Gd12Co4GaAl (Immm)

The starting structure is that of Ho6Co2Ga (Immm), with Ho replaced by Gd, and the Ga on one of its sites replaced by Al.

Method
VASP relaxed the atoms and the lattice in PBE+U, with PBE PAW potentials (Al, Co, Ga_d, Gd), a 520 eV cutoff, Gaussian smearing of 0.1 eV, U = 6 eV on Gd f and 4×4×4 k-points along the computed cell's own vectors. The spins are collinear and spin–orbit coupling is left out, so no moment has an orbital part. An atom's moment is the part within a sphere round it, so the atoms' moments needn't add up to the cell's. In a test, such moments on V to Ni lay typically 0.2 to 0.4 μB from measured ordered moments.

Computing times, on virtual CPUs of a shared Intel Xeon server
Method | k-points | Work | Runs | Total CPU time
PBE+U (VASP) | 4×4×4 | 1 cell of 18 atoms, relaxed | 5 | 63 h
A total includes any relaxation, mostly from another method's geometry, and further runs for band edges, spin states, other properties or references, whose cells and meshes can differ.

The PBE+U formation energy is against the pure elements, each relaxed by the same method, and has no fitted corrections. In a test on known compounds, such values lay typically 0.05 eV per atom from measured enthalpies, and over 0.18 in one case of ten. It doesn't show whether the crystal is stable against other compounds.

Structure
The crystal is orthorhombic (Immm). Its 18-atom cell in POSCAR format:
Gd12Co4GaAl
1.0
-4.6923 4.8332 5.0695
4.6923 -4.8332 5.0695
4.6923 4.8332 -5.0695
Al Co Ga Gd
1 4 1 12
Direct
0.5 0 0.5
0.111 0.111 0
0.889 0.889 0
0.3365 0.5 0.8365
0.6635 0.5 0.1635
0 0.5 0.5
0.5677 0.2634 0.3043
0.4323 0.7366 0.6957
0.6738 0.4881 0.8143
0.3262 0.1404 0.8143
0.3262 0.5119 0.1857
0.6738 0.8596 0.1857
0.9591 0.2634 0.6957
0.0409 0.7366 0.3043
0.8173 0.2175 0.0348
0.1827 0.2175 0.4002
0.8173 0.7825 0.5998
0.1827 0.7825 0.9652

Spin moments in μB, in the same order of atoms:
PBE+U: −0.04 −0.72 −0.72 −0.69 −0.69 −0.04 7.04 7.04 7.04 7.04 7.04 7.04 7.04 7.04 7.01 7.01 7.01 7.01

Results
Net spin moment of the 18-atom cell: PBE+U gives 87.75 μB
Formation energy: PBE+U gives −0.205 eV/atom
Volume: PBE+U gives 25.55 Å³ per atom

In PBE+U the state given has antiparallel spins that don't cancel, and no gap or one of under 0.1 eV. Its spins started with sizes of 2.5 μB on Co and 7 μB on Gd. The crystal was first relaxed from a start with the spin of Gd opposed to those of the 3d metals, and one other pattern of signs was then tried at that geometry. That ended with much the same moments as the first. An order that wasn't tried may lie lower. The relaxation kept the symmetry of the atoms and their starting spins. Any distortions of under 0.02 Å were then averaged out.